Relaxed structures: BaAl2S4

Films of BaAl2S4 with (100) faces were cut to different thicknesses. Each has the bulk's composition, and bare surfaces. Indices refer to the conventional cell of the ordered crystal (I422). The in-plane lattice was held at the bulk's, and all atoms relaxed.

BaAl2S4 (I422), relaxed in r2SCAN+D4:
{"group": "I422", "cell": {"a": 7.763, "c": 5.882}, "sites": [["Al", "4c", 0, 0.5, 0], ["Ba", "2a", 0, 0, 0], ["S", "8j", 0.156, 0.344, 0.75]]}

The (100) surface of BaAl2S4 (I422), 3.8 Å film, relaxed in HSE06:
7
Lattice="7.8208 0 0 0 5.9 0 0 0 15.4371" pbc="T T F"
S 1.322 1.484 6.614
S 6.499 4.416 6.614
Al 0 0 7.719
Al 0 2.95 7.719
Ba 3.91 2.95 7.719
S 6.499 1.484 8.823
S 1.322 4.416 8.823

The (100) surface of BaAl2S4 (I422), 3.8 Å film, relaxed in PBEsol:
7
Lattice="7.6715 0 0 0 5.8778 0 0 0 15.4371" pbc="T T F"
S 1.319 1.477 6.597
S 6.353 4.4 6.597
Al 0 0 7.719
Al 0 2.939 7.719
Ba 3.836 2.939 7.719
S 6.353 1.477 8.841
S 1.319 4.4 8.841

The (100) surface of BaAl2S4 (I422), 3.8 Å film, relaxed in r2SCAN:
7
Lattice="7.8162 0 0 0 5.8995 0 0 0 15.4371" pbc="T T F"
S 1.318 1.483 6.607
S 6.499 4.417 6.607
Al 0 0 7.719
Al 0 2.95 7.719
Ba 3.908 2.95 7.719
S 6.499 1.483 8.83
S 1.318 4.417 8.83

The (100) surface of BaAl2S4 (I422), 3.8 Å film, relaxed in r2SCAN+D4:
7
Lattice="7.7635 0 0 0 5.8823 0 0 0 15.4371" pbc="T T F"
S 1.311 1.477 6.598
S 6.452 4.405 6.598
Al 0 0 7.719
Al 0 2.941 7.719
Ba 3.882 2.941 7.719
S 6.452 1.477 8.839
S 1.311 4.405 8.839

The (100) surface of BaAl2S4 (I422), 7.7 Å film, relaxed in HSE06:
14
Lattice="7.8208 0 0 0 5.9 0 0 0 19.2723" pbc="T T F"
S 1.313 1.523 6.439
S 6.508 4.377 6.439
Al 0 0 7.459
Al 0 2.95 7.572
Ba 3.91 2.95 7.912
S 6.602 1.435 8.749
S 1.219 4.465 8.749
S 2.692 1.515 10.523
S 5.129 4.385 10.523
Ba 0 0 11.36
Al 3.91 0 11.7
Al 3.91 2.95 11.813
S 5.223 1.427 12.833
S 2.598 4.473 12.833

The (100) surface of BaAl2S4 (I422), 7.7 Å film, relaxed in PBEsol:
14
Lattice="7.6715 0 0 0 5.8778 0 0 0 19.2723" pbc="T T F"
S 1.302 1.519 6.489
S 6.369 4.359 6.489
Al 0 0 7.534
Al 0 2.939 7.656
Ba 3.836 2.939 7.893
S 6.441 1.427 8.831
S 1.231 4.451 8.831
S 2.605 1.512 10.442
S 5.067 4.366 10.442
Ba 0 0 11.38
Al 3.836 0 11.617
Al 3.836 2.939 11.738
S 5.138 1.42 12.783
S 2.533 4.458 12.783

The (100) surface of BaAl2S4 (I422), 7.7 Å film, relaxed in r2SCAN:
14
Lattice="7.8162 0 0 0 5.8995 0 0 0 19.2723" pbc="T T F"
S 1.305 1.52 6.451
S 6.511 4.38 6.451
Al 0 0 7.486
Al 0 2.95 7.595
Ba 3.908 2.95 7.884
S 6.594 1.437 8.774
S 1.222 4.462 8.774
S 2.686 1.513 10.498
S 5.13 4.387 10.498
Ba 0 0 11.389
Al 3.908 0 11.677
Al 3.908 2.95 11.786
S 5.213 1.43 12.821
S 2.603 4.469 12.821

The (100) surface of BaAl2S4 (I422), 7.7 Å film, relaxed in r2SCAN+D4:
14
Lattice="7.7635 0 0 0 5.8823 0 0 0 19.2723" pbc="T T F"
S 1.299 1.514 6.462
S 6.465 4.368 6.462
Al 0 0 7.508
Al 0 2.941 7.616
Ba 3.882 2.941 7.868
S 6.542 1.433 8.795
S 1.221 4.449 8.795
S 2.661 1.508 10.477
S 5.103 4.374 10.477
Ba 0 0 11.404
Al 3.882 0 11.656
Al 3.882 2.941 11.764
S 5.181 1.427 12.81
S 2.583 4.455 12.81

The (100) surface of BaAl2S4 (I422), 11.5 Å film, relaxed in HSE06:
21
Lattice="7.8208 0 0 0 5.9 0 0 0 23.1075" pbc="T T F"
S 1.288 1.516 6.458
S 6.533 4.384 6.458
Al 0 0 7.525
Al 0 2.95 7.621
Ba 3.91 2.95 7.76
S 6.592 1.444 8.793
S 1.229 4.456 8.793
S 2.695 1.476 10.354
S 5.126 4.423 10.354
Ba 0 0 11.554
Al 3.91 0 11.554
Al 3.91 2.95 11.554
S 5.126 1.476 12.753
S 2.695 4.423 12.753
S 1.229 1.444 14.315
S 6.592 4.456 14.315
Ba 3.91 2.95 15.348
Al 0 2.95 15.487
Al 0 0 15.582
S 6.533 1.516 16.65
S 1.288 4.384 16.65

The (100) surface of BaAl2S4 (I422), 11.5 Å film, relaxed in PBEsol:
21
Lattice="7.6715 0 0 0 5.8778 0 0 0 23.1075" pbc="T T F"
S 1.279 1.513 6.534
S 6.392 4.365 6.534
Al 0 0 7.62
Al 0 2.939 7.724
Ba 3.836 2.939 7.81
S 6.43 1.436 8.896
S 1.242 4.442 8.896
S 2.614 1.471 10.341
S 5.058 4.407 10.341
Ba 0 0 11.554
Al 3.836 0 11.554
Al 3.836 2.939 11.554
S 5.058 1.471 12.766
S 2.614 4.407 12.766
S 1.242 1.436 14.212
S 6.43 4.442 14.212
Ba 3.836 2.939 15.297
Al 0 2.939 15.383
Al 0 0 15.488
S 6.392 1.513 16.573
S 1.279 4.365 16.573

The (100) surface of BaAl2S4 (I422), 11.5 Å film, relaxed in r2SCAN:
21
Lattice="7.8162 0 0 0 5.8995 0 0 0 23.1075" pbc="T T F"
S 1.283 1.514 6.463
S 6.533 4.386 6.463
Al 0 0 7.541
Al 0 2.95 7.633
Ba 3.908 2.95 7.749
S 6.585 1.446 8.807
S 1.231 4.454 8.807
S 2.692 1.476 10.35
S 5.124 4.423 10.35
Ba 0 0 11.554
Al 3.908 0 11.554
Al 3.908 2.95 11.554
S 5.124 1.476 12.757
S 2.692 4.423 12.757
S 1.231 1.446 14.3
S 6.585 4.454 14.3
Ba 3.908 2.95 15.358
Al 0 2.95 15.475
Al 0 0 15.567
S 6.533 1.514 16.644
S 1.283 4.386 16.644

The (100) surface of BaAl2S4 (I422), 11.5 Å film, relaxed in r2SCAN+D4:
21
Lattice="7.7635 0 0 0 5.8823 0 0 0 23.1075" pbc="T T F"
S 1.277 1.508 6.482
S 6.486 4.375 6.482
Al 0 0 7.567
Al 0 2.941 7.659
Ba 3.882 2.941 7.756
S 6.533 1.442 8.835
S 1.23 4.44 8.835
S 2.666 1.473 10.349
S 5.097 4.41 10.349
Ba 0 0 11.554
Al 3.882 0 11.554
Al 3.882 2.941 11.554
S 5.097 1.473 12.758
S 2.666 4.41 12.758
S 1.23 1.442 14.273
S 6.533 4.44 14.273
Al 0 2.941 15.448
Ba 3.882 2.941 15.352
Al 0 0 15.54
S 6.486 1.508 16.625
S 1.277 4.375 16.625

The (100) surface of BaAl2S4 (I422), 15.3 Å film, relaxed in HSE06:
28
Lattice="7.8208 0 0 0 5.9 0 0 0 26.9426" pbc="T T F"
S 1.296 1.518 6.405
S 6.525 4.382 6.405
Al 0 0 7.459
Al 0 2.95 7.559
Ba 3.91 2.95 7.757
S 6.593 1.443 8.731
S 1.227 4.457 8.731
S 2.712 1.481 10.359
S 5.109 4.419 10.359
Ba 0 0 11.439
Al 3.91 0 11.578
Al 3.91 2.95 11.59
S 5.133 1.471 12.773
S 2.688 4.429 12.773
S 1.222 1.479 14.169
S 6.599 4.421 14.169
Al 0 0 15.353
Al 0 2.95 15.364
Ba 3.91 2.95 15.504
S 6.623 1.469 16.584
S 1.198 4.431 16.584
S 2.683 1.507 18.211
S 5.138 4.393 18.211
Ba 0 0 19.186
Al 3.91 0 19.384
Al 3.91 2.95 19.484
S 5.206 1.432 20.537
S 2.615 4.468 20.537

The (100) surface of BaAl2S4 (I422), 15.3 Å film, relaxed in PBEsol:
28
Lattice="7.6715 0 0 0 5.8778 0 0 0 26.9426" pbc="T T F"
S 1.287 1.514 6.522
S 6.385 4.364 6.522
Al 0 0 7.595
Al 0 2.939 7.703
Ba 3.836 2.939 7.836
S 6.431 1.435 8.875
S 1.24 4.443 8.875
S 2.629 1.475 10.376
S 5.042 4.403 10.376
Ba 0 0 11.497
Al 3.836 0 11.604
Al 3.836 2.939 11.614
S 5.066 1.466 12.812
S 2.605 4.412 12.812
S 1.23 1.473 14.131
S 6.441 4.404 14.131
Al 0 0 15.328
Al 0 2.939 15.338
Ba 3.836 2.939 15.446
S 6.465 1.464 16.566
S 1.206 4.414 16.566
S 2.596 1.504 18.068
S 5.076 4.374 18.068
Ba 0 0 19.107
Al 3.836 0 19.24
Al 3.836 2.939 19.347
S 5.123 1.425 20.421
S 2.549 4.453 20.421

The (100) surface of BaAl2S4 (I422), 15.3 Å film, relaxed in r2SCAN:
28
Lattice="7.8162 0 0 0 5.8995 0 0 0 26.9426" pbc="T T F"
S 1.29 1.515 6.414
S 6.526 4.385 6.414
Al 0 0 7.479
Al 0 2.95 7.575
Ba 3.908 2.95 7.742
S 6.586 1.444 8.75
S 1.23 4.455 8.75
S 2.707 1.48 10.35
S 5.109 4.419 10.35
Ba 0 0 11.451
Al 3.908 0 11.57
Al 3.908 2.95 11.58
S 5.13 1.471 12.769
S 2.686 4.428 12.769
S 1.222 1.479 14.173
S 6.594 4.421 14.173
Al 0 0 15.362
Al 0 2.95 15.373
Ba 3.908 2.95 15.491
S 6.615 1.469 16.593
S 1.201 4.43 16.593
S 2.678 1.505 18.192
S 5.138 4.394 18.192
Ba 0 0 19.201
Al 3.908 0 19.367
Al 3.908 2.95 19.463
S 5.198 1.435 20.528
S 2.618 4.465 20.528

The (100) surface of BaAl2S4 (I422), 15.3 Å film, relaxed in r2SCAN+D4:
28
Lattice="7.7635 0 0 0 5.8823 0 0 0 26.9426" pbc="T T F"
S 1.284 1.509 6.448
S 6.48 4.373 6.448
Al 0 0 7.522
Al 0 2.941 7.617
Ba 3.882 2.941 7.757
S 6.534 1.441 8.792
S 1.229 4.442 8.792
S 2.68 1.476 10.358
S 5.083 4.406 10.358
Ba 0 0 11.471
Al 3.882 0 11.577
Al 3.882 2.941 11.587
S 5.103 1.467 12.778
S 2.66 4.415 12.778
S 1.221 1.474 14.165
S 6.542 4.408 14.165
Al 0 0 15.356
Al 0 2.941 15.366
Ba 3.882 2.941 15.471
S 6.562 1.465 16.585
S 1.201 4.417 16.585
S 2.652 1.5 18.15
S 5.111 4.382 18.15
Ba 0 0 19.185
Al 3.882 0 19.326
Al 3.882 2.941 19.421
S 5.165 1.432 20.495
S 2.598 4.45 20.495
